Tetragonal Ce2CuO4 from first principles

This crystal was derived from Nd2CuO4 (I4/mmm) by replacing Nd by Ce.

How was it computed?
PBEsol: plane-wave DFT (VASP), gave the structure
SevenNet-l3i5: machine-learned potential, relaxed for itself
r2SCAN: meta-GGA DFT (VASP), at the PBEsol geometry

Computing times, on virtual CPUs of a shared Intel Xeon server
Method | k-points | One run
PBEsol (VASP) | 10×10×10 | 6 min on 8 CPUs
r2SCAN (VASP) | 10×10×10 | 11 min on 6 CPUs
SevenNet-l3i5 | n/a | 1.1 s on 1 CPU
One run is the wall time to compute the 7-atom cell from scratch, at fixed geometry with those k-points, plus any analysis of its bands, orbitals and charges, which differs between methods.

A machine-learned potential finds that this structure, once disturbed, distorts and gains at least 48 meV per atom. PBEsol often misses the gap of magnetic compounds like this one. PBEsol: Without U the 4f levels lie too near the Fermi level. r2SCAN: Without U the 4f levels lie too near the Fermi level. The spins were started parallel, and another order may lie lower.

Where are the atoms?
The crystal is tetragonal (I4/mmm). Its primitive cell in JSON:
{"lattice_angstrom": [[0.0, -3.9214, 0.0], [-3.9214, 0.0, 0.0], [1.9607, -1.9607, -5.8753]], "species": ["O", "O", "O", "O", "Cu", "Ce", "Ce"], "fractional": [[0.75, 0.75, 0.5], [0.25, 0.25, 0.5], [0.5, 0.0, 0.0], [0.0, 0.5, 0.0], [0.0, 0.0, 0.0], [0.6433, 0.3567, 0.7135], [0.3567, 0.6433, 0.2865]]}

What is known of its stability?
At 0 K, SevenNet-l3i5 finds it unstable, with imaginary vibration in a supercell of 56 atoms (down to 150i cm⁻¹).

What does the calculation predict?
Property | PBEsol | SevenNet-l3i5 | r2SCAN
Formation energy (eV/atom) | −2.768 | −2.686 | n/a
Spin moment per atom (μB) | 0.19 | n/a | 0.20
Volume per atom (Å³) | 12.91 | 13.46 | n/a
Bulk modulus (GPa) | n/a | 126 | n/a

It has no band gap in PBEsol, and the states at the Fermi level are mainly Ce f.